Tetragonal Ba4Sr3CaBi4 from first principles

Ba4Sr3CaBi4 was derived from BaCaSb (P4/nmm) by replacing Sb by Bi, then replacing 75% of the Ca by Sr in an ordered pattern.

The geometry is from r2SCAN (500 eV cutoff) under symmetry constraints. Values from PBEsol and the machine-learned potential PET-OMat-S follow a separate relaxation.

Computing times, on virtual CPUs of a shared AMD EPYC server
Method | k-points | One run
r2SCAN | 4×4×4 | 86 s on 1 CPU
PBEsol | 4×4×4 | 60 s on 1 CPU
HSE06 | 4×4×4 | 79 s on 6 CPUs
PET-OMat-S | n/a | under 1 s on 1 CPU
One run is the wall time to compute the 12-atom cell from scratch, at fixed geometry with those k-points, plus any analysis of its bands, orbitals and charges, which differs between methods.

The density of states is a broadened average over interpolated bands, and can be 20% or more from the value at the Fermi level itself.

The crystal is tetragonal (I-42m). Its primitive cell in POSCAR format:
Ba4Sr3CaBi4
1.0
-5.1694 5.1694 0
-5.1694 -5.1694 0
5.1694 0 9.4378
Sr Ca Bi Ba
3 1 4 4
Direct
0 0 0
0.5 0.5 0
0 0.5 0
0.5 0 0
0.1262 0.121 0.7472
0.621 0.6262 0.7472
0.379 0.879 0.2528
0.8738 0.3738 0.2528
0.9255 0.9307 0.3563
0.4307 0.4255 0.3563
0.5693 0.0693 0.6437
0.0745 0.5745 0.6437

Method | Formation energy (eV/atom) | Volume per atom (Å³) | Bulk modulus (GPa) | Density of states within 0.4 eV of E_F (states/eV per atom)
r2SCAN | −0.880 | 42.03 | n/a | 1.04
PBEsol | −0.746 | 40.09 | n/a | 1.14
PET-OMat-S | −0.721 | 42.80 | 21 | n/a

It has no band gap in r2SCAN. It has none in HSE06 either.

At 0 K, r2SCAN finds a vibration that is very soft or unstable.